Crystal record: AgAlSSe (R3m)

The starting structure is that of CdS (F-43m), with half of the S replaced by Se and Cd replaced by equal parts of Ag and Al in one ordered arrangement.

VASP relaxed the cell in PBE, with PBE PAW potentials (Al, S, Se, Ag), a 450 eV cutoff, Gaussian smearing of 0.02 eV. That geometry also served for the hybrid HSEsol (our DFT code). A copy was also relaxed with the machine-learned potential PET-OMAD-S+D3(BJ) and r2SCAN+D3(BJ) (our DFT code).

Computing times, on virtual CPUs of a shared Intel Xeon (Granite Rapids) server
Method | k-points | One run
PBE (VASP) | 8×8×8 | not given
r2SCAN+D3(BJ) (our DFT code) | 8×8×8 | 22 s on 1 CPU
HSEsol (our DFT code) | 5×5×5 | 2.2 min on 1 CPU
PET-OMAD-S+D3(BJ) | n/a | under 1 s on 1 CPU
One run is the wall time to compute the 4-atom cell from scratch, at fixed geometry with those k-points, plus any analysis of its bands, orbitals and charges, which differs between methods.

The formation energy's elemental references include the S8 molecule.

The crystal is trigonal (R3m). Its primitive cell in POSCAR format:
AgAlSSe
1.0
2.0429 3.5384 0
-4.0858 0 0
0 -2.359 6.6783
Al S Se Ag
1 1 1 1
Direct
0.9758 0.9879 0.9637
0.7601 0.88 0.6401
0.7428 0.3714 0.1142
0.0213 0.5107 0.532

Al has 1 S at 2.16 and 3 Se at 2.56 Å; Ag has 3 S at 2.47 and 1 Se at 2.79 Å.

Property | PBE | HSEsol | PET-OMAD-S+D3(BJ) | r2SCAN+D3(BJ)
Band gap (eV) | 0.00 | 0.37 | n/a | 0.22
Formation energy (eV/atom) | −0.553 | n/a | −0.501 | −0.672
Volume per atom (Å³) | 24.14 | n/a | 22.15 | 23.06
Bulk modulus (GPa) | 48 | n/a | 65 | n/a
Highest TO phonon at Γ (cm⁻¹) | 510 | n/a | 529 | 556

It has no band gap in PBE.

At 0 K, PBE finds no imaginary vibration at the zone centre, though PET-OMAD-S+D3(BJ) finds it unstable, with imaginary vibration in a supercell of 32 atoms (down to 28i cm⁻¹).